Crystal record: Sn5Ge3C4 (P3m1)

Sn5Ge3C4 was built from Sn5Ge3Si4 (P3m1; itself made from Si by substitution) by replacing Si by C.

Method
PBEsol: plane-wave DFT (GPAW), gave the structure
MACE-MPA-0: machine-learned potential, relaxed for itself

Computing times, on virtual CPUs of a shared server
Method | k-points | One run
PBEsol (GPAW) | 10×10×2 | 2.1 min on 4 CPUs
MACE-MPA-0 | n/a | under 1 s on 1 CPU
One run is the wall time to compute the 12-atom cell from scratch, at fixed geometry with those k-points, plus any analysis of its bands, orbitals and charges, which differs between methods.

An atom moved by 1.0 Å as the cell relaxed, so its bonds may not be those that it was built with. The cell's proportions changed by 24% as it relaxed. The density of states is a broadened average over interpolated bands, and can be 20% or more from the value at the Fermi level itself. The formation energy's elemental references include diamond-cubic C.

Structure
The crystal is trigonal (P3m1). Its primitive cell in extended XYZ format, in Å:
12
Lattice="3.0021 0 -1.7333 -3.0021 0 -1.7333 0 21.7082 0" pbc="T T T"
C 1.001 9.117 -1.733
C 1.001 10.594 -1.733
C 1.001 17.343 -1.733
C 0 19.944 0
Ge 0 14.139 0
Ge 1.001 15.374 -1.733
Ge 0 18.005 0
Sn 1.001 20.794 -1.733
Sn 0 5.104 0
Sn 1.001 1.991 -1.733
Sn 0 8.045 0
Sn 0 11.508 0

Properties
Method | Formation energy (eV/atom) | Volume per atom (Å³) | Bulk modulus (GPa) | Density of states within 0.4 eV of E_F (states/eV per atom)
PBEsol | 0.593 | 18.83 | n/a | 0.20
MACE-MPA-0 | 0.541 | 19.40 | 66 | n/a

It has no band gap in PBEsol, and the states at the Fermi level are mainly Sn p and Ge p.

Stability
At 0 K, MACE-MPA-0 finds it unstable, with imaginary vibration in a supercell of 48 atoms (down to 30i cm⁻¹). In PBEsol it is unstable against its elements.